Relaxed structures: MoSi2C3

One point defect at a time was put into MoSi2C3: C-on-Si antisite (site 1 of 4); Si vacancy (site 4 of 4). The perfect cell has 48 atoms. Its lattice was held, and the atoms relaxed.

A neutral C-on-Si antisite (site 1 of 4) in MoSi2C3 (P3m1), 48-atom cell, relaxed in PBEsol (GPAW):
{"group": "P3m1", "cell": {"a": 6.192, "c": 16.018}, "sites": [["C", "1a", 0, 0, 0.0244], ["C", "1a", 0, 0, 0.7238], ["C", "1a", 0, 0, 0.8257], ["C", "1b", "1/3", "2/3", 0.3985], ["C", "1b", "1/3", "2/3", 0.8653], ["C", "1c", "2/3", "1/3", 0.218], ["C", "1c", "2/3", "1/3", 0.5512], ["C", "3d", 0.1649, 0.3297, 0.5549], ["C", "3d", 0.1687, 0.3374, 0.2091], ["C", "3d", 0.3002, 0.1501, 0.8616], ["C", "3d", 0.3246, 0.1623, 0.3952], ["C", "3d", 0.5003, 0.0006, 0.7094], ["C", "3d", 0.501, 0.002, 0.0207], ["Mo", "1a", 0, 0, 0.1536], ["Mo", "1c", "2/3", "1/3", 0.3399], ["Mo", "3d", 0.1699, 0.3397, 0.334], ["Mo", "3d", 0.5049, 0.0097, 0.1529], ["Si", "1b", "1/3", "2/3", 0.5175], ["Si", "1b", "1/3", "2/3", 0.9847], ["Si", "1c", "2/3", "1/3", 0.671], ["Si", "3d", 0.0028, 0.5014, 0.8276], ["Si", "3d", 0.1648, 0.3295, 0.6751], ["Si", "3d", 0.3279, 0.164, 0.9827], ["Si", "3d", 0.3314, 0.1657, 0.514]]}

A neutral Si vacancy (site 4 of 4) in MoSi2C3 (P3m1), 48-atom cell, relaxed in PBEsol (GPAW):
{"group": "P3m1", "cell": {"a": 6.192, "c": 16.018}, "sites": [["C", "1a", 0, 0, 0.393], ["C", "1a", 0, 0, 0.8612], ["C", "1b", "1/3", "2/3", 0.208], ["C", "1b", "1/3", "2/3", 0.5519], ["C", "1c", "2/3", "1/3", 0.024], ["C", "1c", "2/3", "1/3", 0.7093], ["C", "3d", 0.0002, 0.5001, 0.8666], ["C", "3d", 0.009, 0.5045, 0.3945], ["C", "3d", 0.1672, 0.3344, 0.7095], ["C", "3d", 0.1823, 0.3646, 0.0311], ["C", "3d", 0.333, 0.1665, 0.5512], ["C", "3d", 0.3374, 0.1687, 0.2126], ["Mo", "1b", "1/3", "2/3", 0.332], ["Mo", "1c", "2/3", "1/3", 0.1555], ["Mo", "3d", 0.1643, 0.3286, 0.1502], ["Mo", "3d", 0.3402, 0.1701, 0.3358], ["Si", "1a", 0, 0, 0.5121], ["Si", "1b", "1/3", "2/3", 0.6715], ["Si", "1c", "2/3", "1/3", 0.8282], ["Si", "3d", 0.0011, 0.5005, 0.5132], ["Si", "3d", 0.165, 0.3301, 0.83], ["Si", "3d", 0.3324, 0.1662, 0.6714], ["Si", "3d", 0.5029, 0.0057, 0.9847]]}
